Relaxed structures: Hf3TiO8

Biaxial strain was applied to Hf3TiO8 in the (001) plane. Positive strain is tensile. Indices refer to the conventional cell of the ordered crystal (C222). On the tetragonal axes of the simpler crystal in which Hf and Ti aren't told apart, (001) is of the type {110}. The atoms and the rest of the lattice relaxed, so that the only stress is the imposed one.

Hf3TiO8 (C222), relaxed in PBE (VASP):
{"group": "C222", "cell": {"a": 5.587, "b": 10.398, "c": 5.593}, "sites": [["Hf", "2b", 0, 0.5, 0], ["Hf", "4k", 0.25, 0.25, 0.7456], ["O", "4g", 0, 0.2985, 0], ["O", "4h", 0, 0.1967, 0.5], ["O", "8l", 0.2439, 0.0433, 0.7421], ["Ti", "2d", 0, 0, 0.5]]}

Hf3TiO8 (C222), -1% biaxial strain in the (001) plane, relaxed in PBE (VASP):
{"group": "C222", "cell": {"a": 5.531, "b": 10.292, "c": 5.659}, "sites": [["Hf", "2b", 0, 0.5, 0], ["Hf", "4k", 0.25, 0.25, 0.7456], ["O", "4g", 0, 0.2971, 0], ["O", "4h", 0, 0.1974, 0.5], ["O", "8l", 0.2443, 0.0421, 0.742], ["Ti", "2d", 0, 0, 0.5]]}

Hf3TiO8 (C222), +1% biaxial strain in the (001) plane, relaxed in PBE (VASP):
{"group": "C222", "cell": {"a": 5.643, "b": 10.5, "c": 5.526}, "sites": [["Hf", "2d", 0, 0, 0.5], ["Hf", "4k", 0.25, 0.25, 0.7543], ["O", "4g", 0, 0.304, 0], ["O", "4h", 0, 0.2002, 0.5], ["O", "8l", 0.2436, 0.4556, 0.7577], ["Ti", "2b", 0, 0.5, 0]]}

Hf3TiO8 (C222), +2% biaxial strain in the (001) plane, relaxed in PBE (VASP):
{"group": "C222", "cell": {"a": 5.699, "b": 10.604, "c": 5.461}, "sites": [["Hf", "2d", 0, 0, 0.5], ["Hf", "4k", 0.25, 0.25, 0.7543], ["O", "4g", 0, 0.3046, 0], ["O", "4h", 0, 0.1989, 0.5], ["O", "8l", 0.2432, 0.4545, 0.7576], ["Ti", "2b", 0, 0.5, 0]]}

Hf3TiO8 (C222), +2% biaxial strain in the (001) plane, other dimensions held, relaxed in PBE (VASP):
{"group": "C222", "cell": {"a": 5.699, "b": 10.604, "c": 5.592}, "sites": [["Hf", "2d", 0, 0, 0.5], ["Hf", "4k", 0.25, 0.25, 0.7543], ["O", "4g", 0, 0.3042, 0], ["O", "4h", 0, 0.1994, 0.5], ["O", "8l", 0.2437, 0.4546, 0.7576], ["Ti", "2b", 0, 0.5, 0]]}
